Relaxed structures: Ba4SeSTe2

Superlattices of Ba4SeSTe2 and Sr4SeSTe2 were built with (010) interfaces. Each has n planes of Ba and then n of Sr, and n was varied. Indices refer to the conventional cell of the ordered crystal (Pmm2). Each stands free: its atoms and lattice relaxed, so the two kinds of layer share one in-plane lattice. The two pure crystals are given unstrained, in the same structure.

Ba4SeSTe2 (Pmm2), relaxed in HSE06 (VASP):
{"group": "Pmm2", "cell": {"a": 4.758, "b": 6.826, "c": 9.624}, "sites": [["Ba", "1a", 0, 0, 0.1134], ["Ba", "1a", 0, 0, 0.6386], ["Ba", "1d", 0.5, 0.5, 0.3541], ["Ba", "1d", 0.5, 0.5, 0.8939], ["S", "1b", 0, 0.5, 0.1203], ["Se", "1c", 0.5, 0, 0.8805], ["Te", "1b", 0, 0.5, 0.6262], ["Te", "1c", 0.5, 0, 0.373]]}

Ba2Sr2SeSTe2 (Pmm2), 1 + 1 superlattice, relaxed in PBEsol (Quantum ESPRESSO):
{"group": "Pmm2", "cell": {"a": 4.583, "b": 6.597, "c": 9.27}, "sites": [["Ba", "1d", 0.5, 0.5, 0.1063], ["Ba", "1d", 0.5, 0.5, 0.6473], ["S", "1b", 0, 0.5, 0.8791], ["Se", "1c", 0.5, 0, 0.1189], ["Sr", "1a", 0, 0, 0.3607], ["Sr", "1a", 0, 0, 0.8866], ["Te", "1b", 0, 0.5, 0.3748], ["Te", "1c", 0.5, 0, 0.6263]]}

Ba2Sr2SeSTe2 (Pmm2), 1 + 1 superlattice, relaxed in r2SCAN (VASP):
{"group": "Pmm2", "cell": {"a": 4.651, "b": 6.692, "c": 9.399}, "sites": [["Ba", "1d", 0.5, 0.5, 0.1058], ["Ba", "1d", 0.5, 0.5, 0.6468], ["S", "1b", 0, 0.5, 0.8791], ["Se", "1c", 0.5, 0, 0.1188], ["Sr", "1a", 0, 0, 0.361], ["Sr", "1a", 0, 0, 0.887], ["Te", "1b", 0, 0.5, 0.3739], ["Te", "1c", 0.5, 0, 0.6276]]}

Ba2Sr2SeSTe2 (Pm), 2 + 2 superlattice, relaxed in PBEsol (Quantum ESPRESSO):
{"group": "Pm", "cell": {"a": 9.297, "b": 4.594, "c": 13.126, "beta": 90.0}, "sites": [["Ba", "1a", 0.113, 0, 0.5083], ["Ba", "1a", 0.6393, 0, 0.5019], ["Ba", "1b", 0.3523, 0.5, 0.2475], ["Ba", "1b", 0.895, 0.5, 0.245], ["S", "1a", 0.1199, 0, 0.7563], ["S", "1a", 0.121, 0, 0.2414], ["Se", "1b", 0.8796, 0.5, 0.5075], ["Se", "1b", 0.8811, 0.5, 0.9936], ["Sr", "1a", 0.114, 0, 0.9938], ["Sr", "1a", 0.6393, 0, 0.9976], ["Sr", "1b", 0.354, 0.5, 0.7527], ["Sr", "1b", 0.8928, 0.5, 0.7548], ["Te", "1a", 0.6253, 0, 0.2438], ["Te", "1a", 0.6262, 0, 0.7553], ["Te", "1b", 0.3732, 0.5, 0.9942], ["Te", "1b", 0.3739, 0.5, 0.5062]]}

Ba2Sr2SeSTe2 (Pm), 2 + 2 superlattice, relaxed in r2SCAN (VASP):
{"group": "Pm", "cell": {"a": 9.424, "b": 4.662, "c": 13.32, "beta": 90.01}, "sites": [["Ba", "1a", 0.1124, 0, 0.5085], ["Ba", "1a", 0.6392, 0, 0.502], ["Ba", "1b", 0.3527, 0.5, 0.2474], ["Ba", "1b", 0.8956, 0.5, 0.2448], ["S", "1a", 0.1198, 0, 0.7564], ["S", "1a", 0.1211, 0, 0.2416], ["Se", "1b", 0.8797, 0.5, 0.5076], ["Se", "1b", 0.8812, 0.5, 0.9936], ["Sr", "1a", 0.1136, 0, 0.9935], ["Sr", "1a", 0.6389, 0, 0.9975], ["Sr", "1b", 0.3547, 0.5, 0.7527], ["Sr", "1b", 0.8928, 0.5, 0.755], ["Te", "1a", 0.6262, 0, 0.2438], ["Te", "1a", 0.627, 0, 0.7553], ["Te", "1b", 0.3721, 0.5, 0.9942], ["Te", "1b", 0.373, 0.5, 0.5063]]}

Sr4SeSTe2 (Pmm2), relaxed in PBEsol (Quantum ESPRESSO):
{"group": "Pmm2", "cell": {"a": 4.452, "b": 6.389, "c": 9.016}, "sites": [["S", "1b", 0, 0.5, 0.1204], ["Se", "1c", 0.5, 0, 0.8805], ["Sr", "1a", 0, 0, 0.1133], ["Sr", "1a", 0, 0, 0.6401], ["Sr", "1d", 0.5, 0.5, 0.3519], ["Sr", "1d", 0.5, 0.5, 0.8945], ["Te", "1b", 0, 0.5, 0.6257], ["Te", "1c", 0.5, 0, 0.3736]]}

Sr4SeSTe2 (Pmm2), relaxed in r2SCAN (VASP):
{"group": "Pmm2", "cell": {"a": 4.52, "b": 6.483, "c": 9.144}, "sites": [["S", "1b", 0, 0.5, 0.1204], ["Se", "1c", 0.5, 0, 0.8805], ["Sr", "1a", 0, 0, 0.1128], ["Sr", "1a", 0, 0, 0.6398], ["Sr", "1d", 0.5, 0.5, 0.3526], ["Sr", "1d", 0.5, 0.5, 0.8947], ["Te", "1b", 0, 0.5, 0.6266], ["Te", "1c", 0.5, 0, 0.3726]]}
